Relaxed structures: La2Fe2O3S2

In La2Fe2O3S2, every Fe atom was replaced by Cr, Mn or Co. Each began in the structure of La2Fe2O3S2, and the atoms and the lattice relaxed within its symmetry.

La2Fe2O3S2 (I4/mmm), spin-polarized, relaxed in optB88-vdW (VASP):
{"group": "I4/mmm", "cell": {"a": 4.021, "c": 17.865}, "sites": [["Fe", "4c", 0, 0.5, 0], ["La", "4e", 0, 0, 0.1798], ["O", "2a", 0, 0, 0], ["O", "4d", 0, 0.5, 0.25], ["S", "4e", 0, 0, 0.4077]]}

La2Fe2O3S2 (I4/mmm), spin-polarized, relaxed in mBEEF (VASP):
{"group": "I4/mmm", "cell": {"a": 4.024, "c": 18.186}, "sites": [["Fe", "4c", 0, 0.5, 0], ["La", "4e", 0, 0, 0.1824], ["O", "2a", 0, 0, 0], ["O", "4d", 0, 0.5, 0.25], ["S", "4e", 0, 0, 0.4079]]}

La2Fe2O3S2 (I4/mmm), spin-polarized, relaxed in r2SCAN+rVV10 (our DFT code):
{"group": "I4/mmm", "cell": {"a": 4.019, "c": 17.833}, "sites": [["Fe", "4c", 0, 0.5, 0], ["La", "4e", 0, 0, 0.1803], ["O", "2a", 0, 0, 0], ["O", "4d", 0, 0.5, 0.25], ["S", "4e", 0, 0, 0.4075]]}

La2Fe2O3S2 (I4/mmm), spin-polarized, relaxed in HSE06 (our DFT code):
{"group": "I4/mmm", "cell": {"a": 4.05, "c": 18.0}, "sites": [["Fe", "4c", 0, 0.5, 0], ["La", "4e", 0, 0, 0.1821], ["O", "2a", 0, 0, 0], ["O", "4d", 0, 0.5, 0.25], ["S", "4e", 0, 0, 0.4068]]}

La2Cr2O3S2 (I4/mmm), spin-polarized, not the ground state, relaxed in r2SCAN+rVV10 (our DFT code):
{"group": "I4/mmm", "cell": {"a": 4.06, "c": 17.796}, "sites": [["Cr", "4c", 0, 0.5, 0], ["La", "4e", 0, 0, 0.1811], ["O", "2a", 0, 0, 0], ["O", "4d", 0, 0.5, 0.25], ["S", "4e", 0, 0, 0.4056]]}

La2Cr2O3S2 (I4/mmm), spin-polarized, not the ground state, relaxed in HSE06 (our DFT code):
{"group": "I4/mmm", "cell": {"a": 4.062, "c": 18.217}, "sites": [["Cr", "4c", 0, 0.5, 0], ["La", "4e", 0, 0, 0.1832], ["O", "2a", 0, 0, 0], ["O", "4d", 0, 0.5, 0.25], ["S", "4e", 0, 0, 0.4048]]}

La2Mn2O3S2 (I4/mmm), spin-polarized, not the ground state, unstable to distortion according to a learned potential, relaxed in PBEsol (our DFT code):
{"group": "I4/mmm", "cell": {"a": 3.961, "c": 17.921}, "sites": [["La", "4e", 0, 0, 0.1801], ["Mn", "4c", 0, 0.5, 0], ["O", "2a", 0, 0, 0], ["O", "4d", 0, 0.5, 0.25], ["S", "4e", 0, 0, 0.4075]]}

La2Mn2O3S2 (I4/mmm), spin-polarized, not the ground state, unstable to distortion according to a learned potential, relaxed in r2SCAN+rVV10 (our DFT code):
{"group": "I4/mmm", "cell": {"a": 4.106, "c": 17.94}, "sites": [["La", "4e", 0, 0, 0.183], ["Mn", "4c", 0, 0.5, 0], ["O", "2a", 0, 0, 0], ["O", "4d", 0, 0.5, 0.25], ["S", "4e", 0, 0, 0.403]]}

La2Mn2O3S2 (I4/mmm), spin-polarized, not the ground state, unstable to distortion according to a learned potential, relaxed in HSE06 (our DFT code):
{"group": "I4/mmm", "cell": {"a": 4.115, "c": 18.178}, "sites": [["La", "4e", 0, 0, 0.1844], ["Mn", "4c", 0, 0.5, 0], ["O", "2a", 0, 0, 0], ["O", "4d", 0, 0.5, 0.25], ["S", "4e", 0, 0, 0.403]]}

La2Co2O3S2 (I4/mmm), spin-polarized, not the ground state, relaxed in PBEsol (our DFT code):
{"group": "I4/mmm", "cell": {"a": 3.936, "c": 17.328}, "sites": [["Co", "4c", 0, 0.5, 0], ["La", "4e", 0, 0, 0.177], ["O", "2a", 0, 0, 0], ["O", "4d", 0, 0.5, 0.25], ["S", "4e", 0, 0, 0.4104]]}

La2Co2O3S2 (I4/mmm), spin-polarized, not the ground state, relaxed in optB88-vdW (VASP):
{"group": "I4/mmm", "cell": {"a": 3.989, "c": 17.638}, "sites": [["Co", "4c", 0, 0.5, 0], ["La", "4e", 0, 0, 0.1779], ["O", "2a", 0, 0, 0], ["O", "4d", 0, 0.5, 0.25], ["S", "4e", 0, 0, 0.4087]]}

La2Co2O3S2 (I4/mmm), spin-polarized, not the ground state, relaxed in mBEEF (VASP):
{"group": "I4/mmm", "cell": {"a": 3.977, "c": 18.187}, "sites": [["Co", "4c", 0, 0.5, 0], ["La", "4e", 0, 0, 0.1812], ["O", "2a", 0, 0, 0], ["O", "4d", 0, 0.5, 0.25], ["S", "4e", 0, 0, 0.4086]]}

La2Co2O3S2 (I4/mmm), spin-polarized, not the ground state, relaxed in r2SCAN+rVV10 (our DFT code):
{"group": "I4/mmm", "cell": {"a": 3.975, "c": 17.785}, "sites": [["Co", "4c", 0, 0.5, 0], ["La", "4e", 0, 0, 0.1789], ["O", "2a", 0, 0, 0], ["O", "4d", 0, 0.5, 0.25], ["S", "4e", 0, 0, 0.4082]]}

La2Co2O3S2 (I4/mmm), spin-polarized, not the ground state, relaxed in HSE06 (our DFT code):
{"group": "I4/mmm", "cell": {"a": 4.032, "c": 17.79}, "sites": [["Co", "4c", 0, 0.5, 0], ["La", "4e", 0, 0, 0.1808], ["O", "2a", 0, 0, 0], ["O", "4d", 0, 0.5, 0.25], ["S", "4e", 0, 0, 0.4072]]}

La2Mn2O3S2 (I4/mmm), held on the lattice of La2Fe2O3S2, spin-polarized, relaxed in r2SCAN (our DFT code):
{"group": "I4/mmm", "cell": {"a": 4.027, "c": 18.016}, "sites": [["La", "4e", 0, 0, 0.1818], ["Mn", "4c", 0, 0.5, 0], ["O", "2a", 0, 0, 0], ["O", "4d", 0, 0.5, 0.25], ["S", "4e", 0, 0, 0.4029]]}

La2Mn2O3S2 (I4/mmm), held on the lattice of La2Fe2O3S2, spin-polarized, relaxed in PBEsol (our DFT code):
{"group": "I4/mmm", "cell": {"a": 3.941, "c": 17.616}, "sites": [["La", "4e", 0, 0, 0.1789], ["Mn", "4c", 0, 0.5, 0], ["O", "2a", 0, 0, 0], ["O", "4d", 0, 0.5, 0.25], ["S", "4e", 0, 0, 0.4074]]}

La2Mn2O3S2 (I4/mmm), held on the lattice of La2Fe2O3S2, spin-polarized, relaxed in r2SCAN+rVV10 (our DFT code):
{"group": "I4/mmm", "cell": {"a": 4.019, "c": 17.835}, "sites": [["La", "4e", 0, 0, 0.1812], ["Mn", "4c", 0, 0.5, 0], ["O", "2a", 0, 0, 0], ["O", "4d", 0, 0.5, 0.25], ["S", "4e", 0, 0, 0.4025]]}

La2Mn2O3S2 (I4/mmm), held on the lattice of La2Fe2O3S2, spin-polarized, relaxed in HSE06 (our DFT code):
{"group": "I4/mmm", "cell": {"a": 4.05, "c": 17.999}, "sites": [["La", "4e", 0, 0, 0.1829], ["Mn", "4c", 0, 0.5, 0], ["O", "2a", 0, 0, 0], ["O", "4d", 0, 0.5, 0.25], ["S", "4e", 0, 0, 0.4025]]}
